Relaxed structures: Ru5Ir4

Films of Ru5Ir4 with (100) faces were cut to different thicknesses. Each has the bulk's composition, and bare surfaces. Indices refer to the conventional cell of the ordered crystal (I4/mmm). On the cubic axes of the simpler crystal in which Ru and Ir aren't told apart, (100) is of the type {110}. The in-plane lattice was held at the bulk's, and all atoms relaxed.

Ru5Ir4 (I4/mmm), relaxed in r2SCAN:
{"group": "I4/mmm", "cell": {"a": 8.081, "c": 3.809}, "sites": [["Ir", "8i", 0, 0.3298, 0], ["Ru", "2a", 0, 0, 0], ["Ru", "8h", 0.1657, 0.1657, 0.5]]}

Ru5Ir4 (I4/mmm), relaxed in PBEsol:
{"group": "I4/mmm", "cell": {"a": 8.048, "c": 3.793}, "sites": [["Ir", "8i", 0, 0.3298, 0], ["Ru", "2a", 0, 0, 0], ["Ru", "8h", 0.1657, 0.1657, 0.5]]}

The (100) surface of Ru5Ir4 (I4/mmm), 4.0 Å film, relaxed in r2SCAN:
9
Lattice="8.0807 0 0 0 3.8089 0 0 0 15.7415" pbc="T T F"
Ir 0 0 6.628
Ru 2.725 0 6.653
Ru 5.356 0 6.653
Ir 1.384 1.904 7.871
Ru 4.04 1.904 7.871
Ir 6.697 1.904 7.871
Ir 0 0 9.113
Ru 2.725 0 9.088
Ru 5.356 0 9.088

The (100) surface of Ru5Ir4 (I4/mmm), 4.0 Å film, relaxed in PBEsol:
9
Lattice="8.0479 0 0 0 3.7933 0 0 0 15.7415" pbc="T T F"
Ir 0 0 6.627
Ru 2.711 0 6.655
Ru 5.336 0 6.655
Ir 1.375 1.897 7.871
Ru 4.024 1.897 7.871
Ir 6.672 1.897 7.871
Ir 0 0 9.115
Ru 2.711 0 9.086
Ru 5.336 0 9.086

The (100) surface of Ru5Ir4 (I4/mmm), 8.0 Å film, relaxed in r2SCAN:
18
Lattice="8.0807 0 0 0 3.8089 0 0 0 19.7658" pbc="T T F"
Ir 0 0 6.618
Ru 2.737 0 6.674
Ru 5.344 0 6.674
Ir 1.379 1.904 7.79
Ir 6.702 1.904 7.79
Ru 4.04 1.904 7.909
Ir 0 0 9.223
Ru 2.717 0 9.196
Ru 5.364 0 9.196
Ir 4.04 1.904 10.543
Ru 1.324 1.904 10.57
Ru 6.757 1.904 10.57
Ru 0 0 11.857
Ir 2.661 0 11.976
Ir 5.419 0 11.976
Ru 1.304 1.904 13.092
Ir 4.04 1.904 13.148
Ru 6.777 1.904 13.092

The (100) surface of Ru5Ir4 (I4/mmm), 8.0 Å film, relaxed in PBEsol:
18
Lattice="8.0479 0 0 0 3.7933 0 0 0 19.7658" pbc="T T F"
Ir 0 0 6.633
Ru 2.723 0 6.682
Ru 5.325 0 6.682
Ir 1.371 1.897 7.816
Ir 6.677 1.897 7.816
Ru 4.024 1.897 7.897
Ir 0 0 9.234
Ru 2.695 0 9.204
Ru 5.353 0 9.204
Ir 4.024 1.897 10.531
Ru 1.329 1.897 10.562
Ru 6.719 1.897 10.562
Ru 0 0 11.868
Ir 2.653 0 11.949
Ir 5.395 0 11.949
Ru 1.301 1.897 13.084
Ir 4.024 1.897 13.133
Ru 6.747 1.897 13.084

The (100) surface of Ru5Ir4 (I4/mmm), 12.1 Å film, relaxed in r2SCAN:
27
Lattice="8.0807 0 0 0 3.8089 0 0 0 23.79" pbc="T T F"
Ir 0 0 6.62
Ru 2.73 0 6.666
Ru 5.351 0 6.666
Ir 1.377 1.904 7.774
Ru 4.04 1.904 7.842
Ir 6.704 1.904 7.774
Ir 0 0 9.233
Ru 2.701 0 9.2
Ru 5.38 0 9.2
Ir 4.04 1.904 10.542
Ru 1.334 1.904 10.579
Ru 6.747 1.904 10.579
Ru 0 0 11.895
Ir 2.66 0 11.895
Ir 5.42 0 11.895
Ru 1.334 1.904 13.211
Ir 4.04 1.904 13.248
Ru 6.747 1.904 13.211
Ir 0 0 14.557
Ru 2.701 0 14.59
Ru 5.38 0 14.59
Ru 4.04 1.904 15.948
Ir 1.377 1.904 16.016
Ir 6.704 1.904 16.016
Ru 2.73 0 17.124
Ru 5.351 0 17.124
Ir 0 0 17.17

The (100) surface of Ru5Ir4 (I4/mmm), 12.1 Å film, relaxed in PBEsol:
27
Lattice="8.0479 0 0 0 3.7933 0 0 0 23.79" pbc="T T F"
Ir 0 0 6.639
Ru 2.718 0 6.682
Ru 5.33 0 6.682
Ir 1.37 1.897 7.803
Ir 6.678 1.897 7.803
Ru 4.024 1.897 7.858
Ir 0 0 9.248
Ru 2.69 0 9.21
Ru 5.358 0 9.21
Ir 4.024 1.897 10.546
Ru 1.331 1.897 10.578
Ru 6.717 1.897 10.578
Ru 0 0 11.895
Ir 2.651 0 11.895
Ir 5.397 0 11.895
Ru 1.331 1.897 13.212
Ir 4.024 1.897 13.244
Ru 6.717 1.897 13.212
Ir 0 0 14.542
Ru 2.69 0 14.58
Ru 5.358 0 14.58
Ru 4.024 1.897 15.932
Ir 1.37 1.897 15.987
Ir 6.678 1.897 15.987
Ru 2.718 0 17.108
Ru 5.33 0 17.108
Ir 0 0 17.151

The (100) surface of Ru5Ir4 (I4/mmm), 16.1 Å film, relaxed in r2SCAN:
36
Lattice="8.0807 0 0 0 3.8089 0 0 0 27.8143" pbc="T T F"
Ir 0 0 6.609
Ru 2.73 0 6.655
Ru 5.35 0 6.655
Ir 1.375 1.904 7.766
Ru 4.04 1.904 7.843
Ir 6.706 1.904 7.766
Ir 0 0 9.227
Ru 2.707 0 9.192
Ru 5.374 0 9.192
Ir 4.04 1.904 10.527
Ru 1.332 1.904 10.569
Ru 6.748 1.904 10.569
Ru 0 0 11.857
Ir 2.662 0 11.879
Ir 5.419 0 11.879
Ru 1.341 1.904 13.211
Ir 4.04 1.904 13.247
Ru 6.74 1.904 13.211
Ir 0 0 14.568
Ru 2.7 0 14.604
Ru 5.381 0 14.604
Ir 1.378 1.904 15.935
Ir 6.702 1.904 15.935
Ru 4.04 1.904 15.957
Ru 2.708 0 17.246
Ru 5.373 0 17.246
Ir 0 0 17.288
Ru 1.333 1.904 18.623
Ir 4.04 1.904 18.588
Ru 6.747 1.904 18.623
Ru 0 0 19.971
Ir 2.665 0 20.049
Ir 5.416 0 20.049
Ru 1.31 1.904 21.159
Ir 4.04 1.904 21.205
Ru 6.771 1.904 21.159

The (100) surface of Ru5Ir4 (I4/mmm), 16.1 Å film, relaxed in PBEsol:
36
Lattice="8.0479 0 0 0 3.7933 0 0 0 27.8143" pbc="T T F"
Ir 0 0 6.638
Ru 2.718 0 6.68
Ru 5.33 0 6.68
Ir 1.369 1.897 7.805
Ir 6.679 1.897 7.805
Ru 4.024 1.897 7.868
Ir 0 0 9.249
Ru 2.695 0 9.211
Ru 5.353 0 9.211
Ir 4.024 1.897 10.539
Ru 1.33 1.897 10.575
Ru 6.718 1.897 10.575
Ru 0 0 11.871
Ir 2.652 0 11.89
Ir 5.396 0 11.89
Ru 1.334 1.897 13.215
Ru 6.714 1.897 13.215
Ir 4.024 1.897 13.251
Ir 0 0 14.563
Ru 2.69 0 14.599
Ru 5.358 0 14.599
Ir 1.372 1.897 15.925
Ru 4.024 1.897 15.943
Ir 6.676 1.897 15.925
Ru 2.694 0 17.239
Ru 5.354 0 17.239
Ir 0 0 17.275
Ru 1.329 1.897 18.603
Ir 4.024 1.897 18.566
Ru 6.719 1.897 18.603
Ru 0 0 19.946
Ir 2.655 0 20.009
Ir 5.393 0 20.009
Ru 1.306 1.897 21.135
Ru 6.742 1.897 21.135
Ir 4.024 1.897 21.177
